Relaxed structures: LaBiAl2O6

In LaBiAl2O6, every Al atom was replaced by Sc or Ga. Each began in the structure of LaBiAl2O6, and the atoms and the lattice relaxed within its symmetry.

LaBiSc2O6 (I-42m), unstable to distortion according to a learned potential, relaxed in PBE (Quantum ESPRESSO):
{"group": "I-42m", "cell": {"a": 5.721, "c": 8.161}, "sites": [["Bi", "2b", 0, 0, 0.5], ["La", "2a", 0, 0, 0], ["O", "4c", 0, 0.5, 0], ["O", "8i", 0.1748, 0.1748, 0.7465], ["Sc", "4d", 0, 0.5, 0.25]]}

LaBiGa2O6 (I-42m), held on the lattice of LaBiAl2O6, relaxed in PBE (Quantum ESPRESSO):
{"group": "I-42m", "cell": {"a": 5.376, "c": 7.692}, "sites": [["Bi", "2b", 0, 0, 0.5], ["Ga", "4d", 0, 0.5, 0.25], ["La", "2a", 0, 0, 0], ["O", "4c", 0, 0.5, 0], ["O", "8i", 0.1946, 0.1946, 0.7458]]}
